Crystal record: CrMoCN (P3m1)

This crystal was built from WMoN2 (P3m1; itself made from WN by substitution) by replacing 50% of the N by C in an ordered pattern, then replacing W by Cr.

The geometry is from PBEsol (420 eV cutoff) under symmetry constraints. Values from r2SCAN follow a separate relaxation.

Computing times, on virtual CPUs of a shared Intel Xeon (Granite Rapids) server
Method | k-points | One run
PBEsol | 14×14×6 | 2.4 min on 1 CPU
r2SCAN | 14×14×6 | 2.7 min on 1 CPU
One run is the wall time to compute the 4-atom cell from scratch, at fixed geometry with those k-points, plus any analysis of its bands, orbitals and charges, which differs between methods.

The density of states is a broadened average over interpolated bands, and can be 20% or more from the value at the Fermi level itself. The formation energy's elemental references include diamond-cubic C. The Fermi velocity is from interpolated bands, which at times puts it 10 to 20% too low. Bulk CrMoCN was computed with parallel spins. At its relaxed geometry under PBEsol, the lower of two antiparallel starts ends within 15 meV per magnetic atom, so the true order is left open.

Property | PBEsol | r2SCAN
Formation energy (eV/atom) | 0.042 | 0.024
Spin moment per atom (μB) | 0.18 | 0.24
Volume per atom (Å³) | 10.89 | 11.33
Density of states at E_F (states/eV per atom) | 0.74 | 0.47
Mean Fermi velocity (10⁵ m/s) | 2.2 | 2.6

It has no band gap in PBEsol, and the states at the Fermi level are mainly Cr d and Mo d. The machine-learned potential MACE-MPA-0 has no result, as it relaxes the parent to another structure.

In PBEsol it is unstable against its elements.

The crystal is trigonal (P3m1). Its primitive cell in POSCAR format:
CrMoCN
1.0
2.9732 0 0
-1.4866 2.5749 0
0 0 5.69
C N Mo Cr
1 1 1 1
Direct
0.3333 0.6667 0.9996
0.6667 0.3333 0.5435
0.3333 0.6667 0.3453
0.6667 0.3333 0.8616